Relaxed structures: LaNiAs2

Biaxial strain was applied to LaNiAs2 in the (001) plane. Positive strain is tensile. The atoms and the rest of the lattice relaxed, so that the only stress is the imposed one.

LaNiAs2 (P4/nmm), relaxed in HSE06:
{"group": "P4/nmm", "origin": 2, "cell": {"a": 4.08, "c": 9.804}, "sites": [["As", "2b", 0.25, 0.75, 0.5], ["As", "2c", 0.25, 0.25, 0.1178], ["La", "2c", 0.25, 0.25, 0.7453], ["Ni", "2a", 0.25, 0.75, 0]]}

LaNiAs2 (P4/nmm), relaxed in HISS+SOC:
{"group": "P4/nmm", "origin": 2, "cell": {"a": 4.075, "c": 9.781}, "sites": [["As", "2b", 0.25, 0.75, 0.5], ["As", "2c", 0.25, 0.25, 0.1159], ["La", "2c", 0.25, 0.25, 0.7457], ["Ni", "2a", 0.25, 0.75, 0]]}

LaNiAs2 (P4/nmm), -1% biaxial strain in the (001) plane, relaxed in r2SCAN:
{"group": "P4/nmm", "origin": 2, "cell": {"a": 3.974, "c": 10.273}, "sites": [["As", "2b", 0.25, 0.75, 0.5], ["As", "2c", 0.25, 0.25, 0.1239], ["La", "2c", 0.25, 0.25, 0.7402], ["Ni", "2a", 0.25, 0.75, 0]]}

LaNiAs2 (P4/nmm), -1% biaxial strain in the (001) plane, relaxed in PBEsol:
{"group": "P4/nmm", "origin": 2, "cell": {"a": 3.92, "c": 10.181}, "sites": [["As", "2b", 0.25, 0.75, 0.5], ["As", "2c", 0.25, 0.25, 0.1268], ["La", "2c", 0.25, 0.25, 0.7413], ["Ni", "2a", 0.25, 0.75, 0]]}

LaNiAs2 (P4/nmm), -1% biaxial strain in the (001) plane, relaxed in HSE06:
{"group": "P4/nmm", "origin": 2, "cell": {"a": 4.04, "c": 9.894}, "sites": [["As", "2b", 0.25, 0.75, 0.5], ["As", "2c", 0.25, 0.25, 0.1185], ["La", "2c", 0.25, 0.25, 0.7444], ["Ni", "2a", 0.25, 0.75, 0]]}

LaNiAs2 (P4/nmm), -1% biaxial strain in the (001) plane, relaxed in HISS+SOC:
{"group": "P4/nmm", "origin": 2, "cell": {"a": 4.034, "c": 9.865}, "sites": [["As", "2b", 0.25, 0.75, 0.5], ["As", "2c", 0.25, 0.25, 0.1166], ["La", "2c", 0.25, 0.25, 0.745], ["Ni", "2a", 0.25, 0.75, 0]]}

LaNiAs2 (P4/nmm), +1% biaxial strain in the (001) plane, relaxed in r2SCAN:
{"group": "P4/nmm", "origin": 2, "cell": {"a": 4.054, "c": 10.021}, "sites": [["As", "2b", 0.25, 0.75, 0.5], ["As", "2c", 0.25, 0.25, 0.1213], ["La", "2c", 0.25, 0.25, 0.7428], ["Ni", "2a", 0.25, 0.75, 0]]}

LaNiAs2 (P4/nmm), +1% biaxial strain in the (001) plane, relaxed in PBEsol:
{"group": "P4/nmm", "origin": 2, "cell": {"a": 3.999, "c": 9.953}, "sites": [["As", "2b", 0.25, 0.75, 0.5], ["As", "2c", 0.25, 0.25, 0.1253], ["La", "2c", 0.25, 0.25, 0.7436], ["Ni", "2a", 0.25, 0.75, 0]]}

LaNiAs2 (P4/nmm), +1% biaxial strain in the (001) plane, relaxed in HSE06:
{"group": "P4/nmm", "origin": 2, "cell": {"a": 4.121, "c": 9.722}, "sites": [["As", "2b", 0.25, 0.75, 0.5], ["As", "2c", 0.25, 0.25, 0.117], ["La", "2c", 0.25, 0.25, 0.746], ["Ni", "2a", 0.25, 0.75, 0]]}

LaNiAs2 (P4/nmm), +1% biaxial strain in the (001) plane, relaxed in HISS+SOC:
{"group": "P4/nmm", "origin": 2, "cell": {"a": 4.116, "c": 9.702}, "sites": [["As", "2b", 0.25, 0.75, 0.5], ["As", "2c", 0.25, 0.25, 0.1151], ["La", "2c", 0.25, 0.25, 0.7465], ["Ni", "2a", 0.25, 0.75, 0]]}

LaNiAs2 (P4/nmm), +2% biaxial strain in the (001) plane, relaxed in r2SCAN:
{"group": "P4/nmm", "origin": 2, "cell": {"a": 4.094, "c": 9.886}, "sites": [["As", "2b", 0.25, 0.75, 0.5], ["As", "2c", 0.25, 0.25, 0.1197], ["La", "2c", 0.25, 0.25, 0.7447], ["Ni", "2a", 0.25, 0.75, 0]]}

LaNiAs2 (P4/nmm), +2% biaxial strain in the (001) plane, relaxed in PBEsol:
{"group": "P4/nmm", "origin": 2, "cell": {"a": 4.039, "c": 9.822}, "sites": [["As", "2b", 0.25, 0.75, 0.5], ["As", "2c", 0.25, 0.25, 0.1241], ["La", "2c", 0.25, 0.25, 0.7453], ["Ni", "2a", 0.25, 0.75, 0]]}

LaNiAs2 (P4/nmm), +2% biaxial strain in the (001) plane, relaxed in HSE06:
{"group": "P4/nmm", "origin": 2, "cell": {"a": 4.162, "c": 9.644}, "sites": [["As", "2b", 0.25, 0.75, 0.5], ["As", "2c", 0.25, 0.25, 0.1162], ["La", "2c", 0.25, 0.25, 0.7467], ["Ni", "2a", 0.25, 0.75, 0]]}

LaNiAs2 (P4/nmm), +2% biaxial strain in the (001) plane, relaxed in HISS+SOC:
{"group": "P4/nmm", "origin": 2, "cell": {"a": 4.156, "c": 9.624}, "sites": [["As", "2b", 0.25, 0.75, 0.5], ["As", "2c", 0.25, 0.25, 0.1141], ["La", "2c", 0.25, 0.25, 0.7472], ["Ni", "2a", 0.25, 0.75, 0]]}

LaNiAs2 (P4/nmm), +2% biaxial strain in the (001) plane, other dimensions held, relaxed in r2SCAN:
{"group": "P4/nmm", "origin": 2, "cell": {"a": 4.094, "c": 10.158}, "sites": [["As", "2b", 0.25, 0.75, 0.5], ["As", "2c", 0.25, 0.25, 0.1188], ["La", "2c", 0.25, 0.25, 0.743], ["Ni", "2a", 0.25, 0.75, 0]]}

LaNiAs2 (P4/nmm), +2% biaxial strain in the (001) plane, other dimensions held, relaxed in PBEsol:
{"group": "P4/nmm", "origin": 2, "cell": {"a": 4.039, "c": 10.067}, "sites": [["As", "2b", 0.25, 0.75, 0.5], ["As", "2c", 0.25, 0.25, 0.1229], ["La", "2c", 0.25, 0.25, 0.744], ["Ni", "2a", 0.25, 0.75, 0]]}

LaNiAs2 (P4/nmm), +2% biaxial strain in the (001) plane, other dimensions held, relaxed in HSE06:
{"group": "P4/nmm", "origin": 2, "cell": {"a": 4.162, "c": 9.804}, "sites": [["As", "2b", 0.25, 0.75, 0.5], ["As", "2c", 0.25, 0.25, 0.115], ["La", "2c", 0.25, 0.25, 0.7462], ["Ni", "2a", 0.25, 0.75, 0]]}

LaNiAs2 (P4/nmm), +2% biaxial strain in the (001) plane, other dimensions held, relaxed in HISS+SOC:
{"group": "P4/nmm", "origin": 2, "cell": {"a": 4.156, "c": 9.782}, "sites": [["As", "2b", 0.25, 0.75, 0.5], ["As", "2c", 0.25, 0.25, 0.113], ["La", "2c", 0.25, 0.25, 0.7467], ["Ni", "2a", 0.25, 0.75, 0]]}
